Relaxed structures: SrPd12

In SrPd12, one Pd atom in 24 (site 2 of 3) was replaced by Cu, Ag or Cd. All runs used one cell of 26 atoms, in which the atoms and the lattice relaxed.

SrPd12 (started in Immm), relaxed in HSE06:
{"group": "C2/m", "cell": {"a": 10.52, "b": 9.15, "c": 5.193, "beta": 119.52}, "sites": [["Pd", "4e", 0.25, 0.25, 0], ["Pd", "4f", 0.25, 0.25, 0.5], ["Pd", "4g", 0, 0.3553, 0], ["Pd", "4h", 0, 0.2242, 0.5], ["Pd", "4i", 0.1445, 0.5, 0.6455], ["Pd", "4i", 0.2244, 0, 0.724], ["Sr", "2a", 0, 0, 0]]}

SrPd12 (started in Immm), relaxed in HSE12s:
{"group": "C2/m", "cell": {"a": 10.517, "b": 9.154, "c": 5.184, "beta": 119.46}, "sites": [["Pd", "4e", 0.25, 0.25, 0], ["Pd", "4f", 0.25, 0.25, 0.5], ["Pd", "4g", 0, 0.3553, 0], ["Pd", "4h", 0, 0.2241, 0.5], ["Pd", "4i", 0.1446, 0.5, 0.6455], ["Pd", "4i", 0.2242, 0, 0.7238], ["Sr", "2a", 0, 0, 0]]}

Cu substituting for Pd (site 2 of 3) in SrPd12 (Immm), 1 in 24, relaxed in r2SCAN:
26
Lattice="-4.5458 -4.5368 2.6133 -4.5458 4.5368 -2.6133 4.5458 -4.5343 -7.8354" pbc="T T T"
Pd -0.011 -2.058 -7.839
Pd -2.021 -0.017 -7.837
Pd -2.278 -6.773 -6.538
Pd -2.268 -2.304 -6.541
Pd 2.27 -2.277 -6.536
Pd 0.006 -5.865 -5.209
Pd -2.494 -4.538 -5.233
Pd 0.01 -3.217 -5.212
Pd -4.542 -2.52 -5.227
Pd -3.217 0.001 -5.224
Pd -6.812 -2.271 -3.914
Pd -2.267 -2.263 -3.922
Sr -4.536 -4.536 -2.611
Pd -1.318 -4.536 -2.611
Pd 0.004 -2.014 -2.609
Pd -4.535 -1.318 -2.623
Pd -2.021 0.02 -2.612
Pd -4.54 1.33 -2.626
Pd -2.276 -2.257 -1.3
Pd -6.814 -2.23 -1.295
Pd -6.824 2.238 -1.297
Pd -2.494 -4.533 0.011
Pd -4.556 -2.476 0.004
Cu -5.856 0 0
Pd -3.312 0 0
Sr -0.03 0 0

Cu substituting for Pd (site 2 of 3) in SrPd12 (Immm), 1 in 24, relaxed in PBEsol (doubtful: it relaxed to a cell whose proportions differ from the given one's by over 8%):
26
Lattice="-4.5042 -4.4983 2.5927 -4.5042 4.4983 -2.5927 4.5042 -4.4971 -7.7761" pbc="T T T"
Pd -0.008 -2.028 -7.779
Pd -2.001 -0.016 -7.777
Pd -2.254 -6.721 -6.488
Pd -2.246 -2.281 -6.49
Pd 2.25 -2.259 -6.486
Pd 0.006 -5.819 -5.172
Pd -2.476 -4.501 -5.192
Pd 0.009 -3.19 -5.172
Pd -4.5 -2.502 -5.187
Pd -3.186 0.001 -5.184
Pd -6.75 -2.253 -3.885
Pd -2.246 -2.245 -3.892
Sr -4.495 -4.498 -2.592
Pd -1.308 -4.498 -2.592
Pd 0.004 -1.995 -2.589
Pd -4.496 -1.307 -2.604
Pd -2.001 0.017 -2.592
Pd -4.499 1.322 -2.604
Pd -6.75 -2.216 -1.286
Pd -2.254 -2.238 -1.291
Pd -6.759 2.224 -1.289
Pd -2.476 -4.495 0.008
Pd -4.512 -2.469 0.003
Cu -5.812 0 0
Pd -3.279 0 0
Sr -0.026 0 0

Cu substituting for Pd (site 2 of 3) in SrPd12 (Immm), 1 in 24, relaxed in HSE06:
26
Lattice="-4.5729 -4.5641 2.5977 -4.5729 4.5641 -2.5977 4.5729 -4.5594 -7.785" pbc="T T T"
Pd -0.015 -2.08 -7.791
Pd -2.036 -0.012 -7.788
Pd -2.297 -6.813 -6.494
Pd -2.286 -2.313 -6.499
Pd 2.28 -2.279 -6.495
Pd 0.007 -5.887 -5.174
Pd -2.501 -4.564 -5.205
Pd 0.011 -3.238 -5.181
Pd -4.571 -2.523 -5.194
Pd -3.238 0.002 -5.191
Pd -6.856 -2.277 -3.888
Pd -2.283 -2.282 -3.897
Sr -4.563 -4.562 -2.594
Pd -1.325 -4.562 -2.594
Pd 0.001 -2.036 -2.591
Pd -4.562 -1.321 -2.604
Pd -2.036 0.016 -2.595
Pd -4.565 1.327 -2.611
Pd -2.293 -2.28 -1.29
Pd -6.859 -2.246 -1.286
Pd -6.87 2.253 -1.291
Pd -2.501 -4.56 0.018
Pd -4.587 -2.479 0.006
Cu -5.87 0 0
Pd -3.311 0 0
Sr -0.039 0 0

Ag substituting for Pd (site 2 of 3) in SrPd12 (Immm), 1 in 24, relaxed in r2SCAN:
26
Lattice="-4.5541 -4.564 2.6165 -4.5541 4.564 -2.6165 4.5541 -4.5653 -7.8517" pbc="T T T"
Pd 0.001 -2.004 -7.853
Pd -2.039 0.003 -7.848
Pd 2.276 -6.837 -6.546
Pd -2.276 -2.271 -6.538
Pd 2.272 -2.278 -6.541
Pd 0 -5.898 -5.225
Pd -2.521 -4.562 -5.232
Pd -0.001 -3.236 -5.224
Pd -4.556 -2.528 -5.237
Pd -3.235 -0.001 -5.234
Pd -2.279 -2.284 -3.926
Pd 2.275 -2.281 -3.925
Pd -2.276 2.27 -3.93
Sr -4.553 -4.565 -2.618
Pd -1.326 -4.565 -2.618
Pd -0.002 -2.038 -2.615
Pd -4.555 -1.33 -2.628
Pd -2.039 -0.005 -2.621
Pd -4.554 1.333 -2.627
Pd -2.282 -2.287 -1.311
Pd -2.279 2.272 -1.306
Pd -2.521 -4.567 -0.004
Pd -4.553 -2.561 0.002
Ag -5.85 0 0
Pd -3.194 0 0
Sr -0.029 0 0

Ag substituting for Pd (site 2 of 3) in SrPd12 (Immm), 1 in 24, relaxed in PBEsol (doubtful: it relaxed to a cell whose proportions differ from the given one's by over 8%):
26
Lattice="-4.5123 -4.5228 2.5961 -4.5123 4.5228 -2.5961 4.5123 -4.5248 -7.7918" pbc="T T T"
Pd 0.001 -1.982 -7.793
Pd -2.017 0.003 -7.788
Pd 2.256 -6.775 -6.497
Pd 2.251 -2.26 -6.491
Pd -2.253 -2.25 -6.488
Pd 0 -5.848 -5.186
Pd -2.499 -4.522 -5.191
Pd -0.001 -3.206 -5.183
Pd -4.513 -2.509 -5.197
Pd -3.203 -0.001 -5.194
Pd -2.258 -2.263 -3.896
Pd 2.255 -2.261 -3.896
Pd -2.253 2.248 -3.9
Sr -4.511 -4.524 -2.598
Pd -1.316 -4.524 -2.598
Pd -0.001 -2.015 -2.595
Pd -4.513 -1.319 -2.609
Pd -2.017 -0.005 -2.6
Pd -4.512 1.323 -2.606
Pd -2.261 -2.265 -1.3
Pd -2.257 2.25 -1.295
Pd -2.499 -4.526 -0.005
Pd -4.511 -2.543 0.001
Ag -5.807 0 0
Pd -3.17 0 0
Sr -0.025 0 0

Ag substituting for Pd (site 2 of 3) in SrPd12 (Immm), 1 in 24, relaxed in HSE06:
26
Lattice="-4.5822 -4.5919 2.6002 -4.5822 4.5919 -2.6002 4.5822 -4.5897 -7.7969" pbc="T T T"
Pd 0.001 -2.037 -7.799
Pd -2.055 0.007 -7.791
Pd 2.287 -6.879 -6.498
Pd -2.294 -2.285 -6.494
Pd 0.001 -5.919 -5.187
Pd -2.533 -4.588 -5.195
Pd 0 -3.259 -5.192
Pd -4.585 -2.527 -5.198
Pd -3.258 0.001 -5.199
Sr 0 0.001 -5.199
Pd -2.295 -6.879 -3.896
Pd -2.294 -2.298 -3.9
Pd -2.294 2.287 -3.904
Pd -1.333 -4.591 -2.598
Pd -0.003 -2.062 -2.599
Pd -4.582 -1.33 -2.605
Pd -2.055 -0.005 -2.606
Pd -4.581 1.329 -2.61
Pd -2.294 -6.883 -1.297
Pd -2.295 -2.303 -1.301
Pd -2.295 2.289 -1.299
Pd -2.533 -4.594 -0.002
Pd -4.582 -2.553 0.002
Ag -5.871 0 0
Pd -3.206 0 0
Sr -0.039 0 0

Cd substituting for Pd (site 2 of 3) in SrPd12 (Immm), 1 in 24, relaxed in r2SCAN:
26
Lattice="-4.5706 -4.5645 2.6153 -4.5706 4.5645 -2.6153 4.5706 -4.5687 -7.8532" pbc="T T T"
Pd 0 -1.997 -7.852
Pd -2.054 -0.002 -7.844
Pd 2.277 -6.852 -6.544
Pd -2.29 -2.281 -6.539
Pd 2.279 -2.279 -6.54
Pd 0 -5.904 -5.22
Pd -2.523 -4.564 -5.234
Pd 0 -3.233 -5.215
Pd -4.575 -2.536 -5.236
Pd -3.254 -0.002 -5.234
Sr -0.003 -0.002 -5.234
Pd -2.288 -2.285 -3.928
Pd 2.282 -2.284 -3.925
Pd -2.29 2.276 -3.929
Pd -1.332 -4.567 -2.619
Pd -0.005 -2.033 -2.617
Pd -4.57 -1.336 -2.638
Pd -2.054 -0.003 -2.625
Pd -4.571 1.335 -2.633
Pd -2.291 -2.29 -1.313
Pd -2.293 2.283 -1.309
Pd -2.523 -4.569 -0.003
Pd -4.571 -2.571 -0.002
Cd -5.813 0 0
Pd -3.182 0 0
Sr -0.061 0 0

Cd substituting for Pd (site 2 of 3) in SrPd12 (Immm), 1 in 24, relaxed in PBEsol (doubtful: it relaxed to a cell whose proportions differ from the given one's by over 8%):
26
Lattice="-4.5275 -4.5264 2.5954 -4.5275 4.5264 -2.5954 4.5275 -4.5302 -7.7928" pbc="T T T"
Pd 0 -1.97 -7.792
Pd -2.033 0 -7.785
Pd 2.257 -6.79 -6.496
Pd -2.266 -2.258 -6.487
Pd 2.257 -2.261 -6.489
Pd 0 -5.858 -5.178
Pd -2.501 -4.526 -5.191
Pd 0.001 -3.206 -5.172
Pd -4.531 -2.518 -5.197
Pd -3.222 -0.002 -5.194
Sr -0.002 -0.002 -5.194
Pd -2.266 -2.265 -3.897
Pd 2.261 -2.265 -3.896
Pd -2.266 2.254 -3.901
Pd -1.321 -4.528 -2.599
Pd -0.004 -2.012 -2.596
Pd -4.527 -1.324 -2.621
Pd -2.033 -0.003 -2.604
Pd -4.528 1.328 -2.615
Pd -2.27 -2.269 -1.303
Pd -2.27 2.26 -1.297
Pd -2.501 -4.53 -0.007
Pd -4.527 -2.56 -0.001
Cd -5.772 0 0
Pd -3.156 0 0
Sr -0.057 0 0

Cd substituting for Pd (site 2 of 3) in SrPd12 (Immm), 1 in 24, relaxed in HSE06:
26
Lattice="-4.6016 -4.5892 2.5987 -4.6016 4.5892 -2.5987 4.6016 -4.5904 -7.7981" pbc="T T T"
Pd 0 -2.029 -7.796
Pd -2.071 0.002 -7.785
Pd 2.291 -6.887 -6.496
Pd -2.311 -2.295 -6.494
Pd 0.002 -5.925 -5.186
Pd -2.535 -4.589 -5.202
Pd 0 -3.251 -5.186
Pd -4.608 -2.537 -5.198
Pd -3.28 -0.001 -5.198
Sr -0.004 -0.001 -5.198
Pd -2.305 -6.876 -3.896
Pd -2.306 -2.3 -3.901
Pd 2.296 -2.291 -3.897
Pd -2.311 2.293 -3.903
Pd -1.34 -4.59 -2.6
Pd -0.006 -2.054 -2.6
Pd -4.601 -1.339 -2.612
Pd -2.071 -0.003 -2.612
Pd -4.6 1.334 -2.612
Pd -2.305 -2.304 -1.303
Pd -2.311 2.297 -1.302
Pd -2.535 -4.591 0.003
Pd -4.602 -2.562 -0.002
Cd -5.833 0 0
Pd -3.199 0 0
Sr -0.073 0 0

Cd substituting for Pd (site 2 of 3) in SrPd12 (Immm), 1 in 24, relaxed in HSE12s:
26
Lattice="-4.6093 -4.592 2.5901 -4.6093 4.592 -2.5901 4.6093 -4.5945 -7.7746" pbc="T T T"
Pd 0 -2.03 -7.771
Pd -2.072 0 -7.759
Pd 2.295 -6.895 -6.475
Pd -2.317 -2.3 -6.475
Pd 0.002 -5.93 -5.174
Pd -2.54 -4.594 -5.191
Pd 0 -3.254 -5.173
Pd -4.617 -2.543 -5.181
Pd -3.287 -0.001 -5.182
Sr -0.005 -0.001 -5.182
Pd -2.308 -6.881 -3.884
Pd -2.311 -2.303 -3.889
Pd 2.298 -2.291 -3.886
Pd -2.317 2.298 -3.89
Pd -1.342 -4.593 -2.592
Pd -0.007 -2.052 -2.594
Pd -4.609 -1.34 -2.601
Pd -2.072 -0.002 -2.606
Pd -4.607 1.336 -2.6
Pd -2.308 -2.305 -1.3
Pd -2.315 2.3 -1.299
Pd -2.54 -4.593 0.006
Pd -4.609 -2.565 -0.003
Cd -5.831 0 0
Pd -3.202 0 0
Sr -0.081 0 0
